Relaxed structures: Cd4SeTe3

In Cd4SeTe3, one Cd atom in 16 (site 2 of 4) was replaced by Al, Ga or In. All runs used one cell of 32 atoms, in which the atoms and the lattice relaxed.

Cd4SeTe3 (Pm), relaxed in r2SCAN:
{"group": "Pm", "cell": {"a": 7.465, "b": 4.559, "c": 7.894, "beta": 90.03}, "sites": [["Cd", "1a", 0.0215, 0, 0.1673], ["Cd", "1a", 0.4916, 0, 0.8468], ["Cd", "1b", 0.4933, 0.5, 0.3206], ["Cd", "1b", 0.9942, 0.5, 0.6654], ["Se", "1a", 0.379, 0, 0.1692], ["Te", "1a", 0.8718, 0, 0.8388], ["Te", "1b", 0.3735, 0.5, 0.6645], ["Te", "1b", 0.8751, 0.5, 0.3272]]}

Al substituting for Cd (site 2 of 4) in Cd4SeTe3 (Pm), 1 in 16, relaxed in r2SCAN:
32
Lattice="-7.4305 0 -7.8806 7.4446 0 -7.894 7.4375 -9.1471 -0.0067" pbc="T T T"
Se 2.787 -4.574 -14.472
Cd 7.647 -9.099 -14.428
Cd 3.602 -6.86 -13.302
Te 6.469 -6.86 -13.201
Cd 3.667 -2.311 -13.236
Te 10.311 -6.86 -10.699
Te 2.741 -6.86 -10.57
Cd 7.448 -6.86 -10.577
Cd -0.012 -2.291 -10.525
Te 2.816 -2.321 -10.491
Te 6.512 -9.126 -9.195
Te 6.512 -4.595 -9.195
Cd 3.671 -9.08 -9.083
Te -0.922 -4.565 -9.135
Cd 3.671 -4.64 -9.083
Cd 3.671 -0.01 -9.107
Cd 7.555 -4.566 -6.582
Cd 0.118 -0.007 -6.575
Se 2.78 0 -6.585
Se 2.912 -8.959 -6.451
Se 2.912 -4.762 -6.451
Cd 0.202 -4.622 -6.534
Al 3.645 -6.86 -5.386
Te 6.344 -6.86 -5.315
Te -0.901 -2.312 -5.313
Cd 3.66 -2.263 -5.348
Te 6.537 -2.261 -5.319
Cd 7.343 -6.86 -2.635
Cd -0.019 -2.283 -2.638
Te 2.809 -2.253 -2.604
Cd 3.664 -4.563 -1.22
Te -0.929 -0.009 -1.247

Al substituting for Cd (site 2 of 4) in Cd4SeTe3 (Pm), 1 in 16, relaxed in PBEsol:
32
Lattice="-7.3547 0 -7.8024 7.3672 0 -7.8144 7.3609 -9.0573 -0.006" pbc="T T T"
Cd 7.568 -9.013 -14.285
Se 2.76 -4.53 -14.323
Cd 3.571 -6.793 -13.161
Te 6.407 -6.793 -13.071
Cd 3.632 -2.294 -13.098
Te 10.202 -6.793 -10.57
Te 2.712 -6.793 -10.46
Cd 7.371 -6.793 -10.468
Cd -0.016 -2.268 -10.422
Te 2.784 -2.297 -10.388
Te 6.442 -9.037 -9.103
Te 6.442 -4.549 -9.103
Cd 3.63 -8.995 -8.994
Cd 3.63 -4.591 -8.994
Te -0.915 -4.519 -9.044
Cd 3.632 -0.011 -9.015
Se 10.115 -9.056 -6.52
Cd 0.2 -4.573 -6.471
Cd 7.476 -4.523 -6.516
Cd 0.115 -0.006 -6.51
Se 2.879 -8.906 -6.394
Se 2.879 -4.68 -6.394
Al 3.6 -6.793 -5.335
Te 6.294 -6.793 -5.264
Te -0.893 -2.289 -5.261
Cd 3.625 -2.235 -5.289
Te 6.468 -2.24 -5.267
Cd 7.265 -6.793 -2.61
Cd -0.022 -2.26 -2.613
Te 2.778 -2.232 -2.58
Cd 3.626 -4.517 -1.207
Te -0.921 -0.009 -1.236

Ga substituting for Cd (site 2 of 4) in Cd4SeTe3 (Pm), 1 in 16, relaxed in r2SCAN:
32
Lattice="-7.439 0 -7.883 7.4333 0 -7.8777 7.4361 -9.1545 0.0026" pbc="T T T"
Cd 7.619 -9.149 -14.43
Se 2.787 -4.6 -14.431
Cd 3.648 -6.866 -13.237
Te 6.503 -6.866 -13.193
Cd 3.65 -2.327 -13.235
Te 10.268 -6.866 -10.59
Te 2.762 -6.866 -10.517
Cd 7.422 -6.866 -10.538
Cd -0.042 -2.288 -10.516
Te 2.787 -2.295 -10.505
Te 6.491 -9.141 -9.166
Te 6.491 -4.591 -9.166
Cd 3.651 -9.142 -9.075
Te -0.944 -4.573 -9.145
Cd 3.651 -4.59 -9.075
Cd 3.653 0.001 -9.086
Cd 7.557 -9.145 -6.557
Cd 0.186 -4.582 -6.553
Cd 7.557 -4.586 -6.557
Se 2.867 -9.118 -6.493
Se 10.226 -9.132 -6.548
Se 2.867 -4.613 -6.493
Ga 3.621 -6.866 -5.388
Cd 3.653 -2.25 -5.355
Te 6.406 -6.866 -5.296
Te -0.923 -2.297 -5.308
Te 6.513 -2.28 -5.306
Cd 7.369 -6.866 -2.632
Cd -0.039 -2.289 -2.636
Te 2.79 -2.282 -2.625
Te -0.941 -0.004 -1.265
Cd 3.656 -4.578 -1.206

Ga substituting for Cd (site 2 of 4) in Cd4SeTe3 (Pm), 1 in 16, relaxed in PBEsol:
32
Lattice="-7.3633 0 -7.8049 7.3584 0 -7.8004 7.3609 -9.0661 0.0023" pbc="T T T"
Cd 7.545 -9.058 -14.287
Se 2.759 -4.554 -14.288
Cd 3.607 -6.8 -13.108
Te 6.435 -6.8 -13.066
Cd 3.616 -2.307 -13.1
Te 10.166 -6.8 -10.481
Te 2.73 -6.8 -10.417
Cd 7.348 -6.8 -10.437
Cd -0.042 -2.266 -10.415
Te 2.76 -2.275 -10.4
Te 6.423 -9.052 -9.079
Te -0.933 -4.528 -9.054
Te 6.423 -4.547 -9.079
Cd 3.611 -9.05 -8.987
Cd 3.611 -4.55 -8.987
Cd 3.618 -0.003 -8.996
Cd 7.478 -9.06 -6.496
Se 10.122 -9.045 -6.483
Cd 0.186 -4.541 -6.487
Cd 7.478 -4.54 -6.496
Se 2.843 -9.029 -6.426
Se 2.843 -4.571 -6.426
Ga 3.585 -6.8 -5.329
Te -0.912 -2.277 -5.258
Te 6.449 -2.256 -5.256
Cd 3.618 -2.226 -5.297
Te 6.345 -6.8 -5.247
Cd 7.289 -6.8 -2.606
Cd -0.039 -2.267 -2.612
Te 2.762 -2.258 -2.597
Te -0.93 -0.005 -1.251
Cd 3.62 -4.53 -1.194

In substituting for Cd (site 2 of 4) in Cd4SeTe3 (Pm), 1 in 16, relaxed in r2SCAN:
32
Lattice="-7.4744 0 -7.9201 7.457 0 -7.9037 7.4657 -9.1971 0.0082" pbc="T T T"
Se 2.811 -4.629 -14.471
Cd 0.122 -0.022 -14.504
Cd 3.674 -6.898 -13.275
Cd 3.659 -2.36 -13.284
Te 6.543 -6.898 -13.238
Cd 7.402 -6.898 -10.55
Cd -0.049 -2.293 -10.557
Te 2.784 -2.284 -10.561
Te 2.802 -6.898 -10.541
Te 10.249 -6.898 -10.492
Te -0.958 -4.595 -9.201
Te 6.502 -4.599 -9.185
Cd -3.809 -0.023 -9.151
Te -0.963 0.001 -9.194
Cd 3.657 -4.575 -9.143
Cd 3.669 -0.018 -9.097
Se 10.286 -9.167 -6.551
Cd 0.13 -4.576 -6.592
Cd 7.616 -4.589 -6.586
Se 2.809 -4.503 -6.595
Se -4.657 -0.096 -6.603
Cd 0.15 -0.01 -6.594
In 3.61 -6.898 -5.422
Cd 3.668 -2.238 -5.372
Te 6.561 -6.898 -5.306
Te -0.94 -2.291 -5.319
Te 6.526 -2.307 -5.31
Cd 7.443 -6.898 -2.614
Cd -0.04 -2.305 -2.645
Te 2.792 -2.315 -2.649
Te -0.949 -0.003 -1.289
Cd 3.677 -4.581 -1.185

In substituting for Cd (site 2 of 4) in Cd4SeTe3 (Pm), 1 in 16, relaxed in PBEsol:
32
Lattice="-7.3963 0 -7.8411 7.3822 0 -7.8279 7.3893 -9.105 0.0066" pbc="T T T"
Cd 0.123 -0.017 -14.361
Se 2.785 -4.579 -14.33
Cd 3.625 -2.333 -13.151
Cd 3.633 -6.829 -13.148
Te 6.473 -6.829 -13.111
Cd 7.326 -6.829 -10.452
Cd -0.046 -2.27 -10.455
Te 2.758 -2.264 -10.457
Te 2.772 -6.829 -10.444
Te 10.145 -6.829 -10.384
Te 6.436 -9.104 -9.1
Te 6.436 -4.554 -9.1
Te -0.945 -4.548 -9.111
Cd 3.62 -4.536 -9.056
Cd -3.769 -0.017 -9.062
Cd 3.634 -0.022 -9.008
Se 10.181 -9.079 -6.489
Cd 0.13 -4.535 -6.526
Se 2.786 -4.467 -6.527
Cd 7.537 -4.539 -6.526
Se -4.603 -0.086 -6.534
Cd 0.148 -0.013 -6.533
In 3.579 -6.829 -5.356
Te 6.499 -6.829 -5.259
Te -0.928 -2.271 -5.268
Te 6.461 -2.282 -5.262
Cd 3.632 -2.22 -5.316
Cd 7.363 -6.829 -2.591
Cd -0.039 -2.283 -2.621
Te 2.765 -2.289 -2.622
Te -0.938 -0.005 -1.276
Cd 3.641 -4.53 -1.174
